Crystal record: TaWCoRu5 (Immm)

This crystal was built from TaCo3 (Pm-3m) by replacing 83.3% of the Co by Ru in an ordered pattern, then replacing 50% of the Ta by W in an ordered pattern.

How was it computed?
Structure relaxed by r2SCAN in our DFT code. Relaxed separately: the hybrid HSE06 (our DFT code) and PBEsol (our DFT code).

Computing times, on virtual CPUs of a shared AMD EPYC server
Method | k-points | One run
r2SCAN (our DFT code) | 8×8×8 | 1.7 min on 1 CPU
PBEsol (our DFT code) | 8×8×8 | 69 s on 1 CPU
OFR2 (VASP) | 8×8×8 | not given
r2SCAN (our DFT code, second run) | 8×8×8 | 57 s on 1 CPU
HSE06 (our DFT code) | 7×7×7 | 90 s on 6 CPUs
HISS (our DFT code) | 7×7×7 | 91 s on 6 CPUs
One run is the wall time to compute the 8-atom cell from scratch, at fixed geometry with those k-points, plus any analysis of its bands, orbitals and charges, which differs between methods.

The properties listed below are for a state with no moment on Co. HSE06 tends to make a metal's bands too wide and its moments too large, so a GGA is often nearer to measurement. The density of states is a broadened average over interpolated bands, and can be 20% or more from the value at the Fermi level itself.

Where are the atoms?
The crystal is orthorhombic (Immm). Its primitive cell in POSCAR format:
TaWCoRu5
1.0
3.8168 0.0005 3.8096
0.0005 3.8168 3.8096
-3.8172 -3.8172 0
Ru Co W Ta
5 1 1 1
Direct
0 0.5 0
0.5 0 0.5
0.5 0 0
0 0.5 0.5
0 0 0.5
0.5 0.5 0
0 0 0
0.5 0.5 0.5

What does the calculation predict?
Property | Method and value
Formation energy (eV/atom) | r2SCAN gives −0.066, HSE06 gives −0.033, PBEsol gives −0.098
Volume per atom (Å³) | r2SCAN gives 13.87, HSE06 gives 13.67, PBEsol gives 13.70
Bulk modulus (GPa) | HSE06 gives 325, PBEsol gives 316
Density of states within 0.4 eV of E_F (states/eV per atom) | r2SCAN gives 0.94, HSE06 gives 0.72, PBEsol gives 0.97
Shear modulus (GPa) | HSE06 gives 163, PBEsol gives 156
Debye temperature from elasticity (K) | HSE06 gives 473, PBEsol gives 462

It has no band gap in r2SCAN, and the states at the Fermi level are mainly Ru d. It has none in HSE06 or HISS either.

What is known of its stability?
At 0 K, r2SCAN finds no imaginary vibration at the zone centre.